Crystal record: Hg5S3Te2 (R3m)

Hg5S3Te2 was derived from Zn5S3Te2 (R3m; itself made from ZnS by substitution) by replacing Zn by Hg.

Method
The DFT code relaxed the cell in PBE, with the DFT code's soft PAW datasets, plane waves to 420 eV, Gaussian smearing of 0.02 eV. A copy was also relaxed with the machine-learned potential PET-OMat-S and r2SCAN.

Computing times, on virtual CPUs of a shared Intel Xeon (Granite Rapids) server
Method | k-points | One run
PBE | 7×7×7 | 3.3 min on 2 CPUs
r2SCAN | 7×7×7 | 2.2 min on 2 CPUs
HSE06 | 4×4×4 | 2 min on 8 CPUs
PET-OMat-S | n/a | under 1 s on 1 CPU
One run is the wall time to compute the 10-atom cell from scratch, at fixed geometry with those k-points, plus any analysis of its bands, orbitals and charges, which differs between methods.

The formation energy's elemental references include the S8 molecule.

Structure
data_Hg5S3Te2
_symmetry_space_group_name_H-M 'R3m'
_symmetry_Int_Tables_number 160
_cell_length_a 4.419
_cell_length_b 4.419
_cell_length_c 54.491
_cell_angle_alpha 90
_cell_angle_beta 90
_cell_angle_gamma 120
loop_
_atom_site_label
_atom_site_fract_x
_atom_site_fract_y
_atom_site_fract_z
S1 0 0 0.9167
S2 0 0 0.781
S3 0 0 0.0526
Hg1 0 0 0.2644
Hg2 0 0 0.8697
Hg3 0 0 0.4618
Hg4 0 0 0.7333
Hg5 0 0 0.0056
Te1 0 0 0.317
Te2 0 0 0.5145

Properties
Property | PBE | PET-OMat-S | r2SCAN
Formation energy (eV/atom) | −0.119 | −0.104 | n/a
Volume per atom (Å³) | 30.72 | 30.87 | 29.68
Bulk modulus (GPa) | n/a | 40 | n/a
Highest TO phonon at Γ (cm⁻¹) | 249 | 251 | 266

It has no band gap in PBE. The force field Stillinger-Weber disagrees on the highest TO phonon at Γ, giving 335 cm⁻¹.

Stability
At 0 K, PBE finds no imaginary vibration at the zone centre.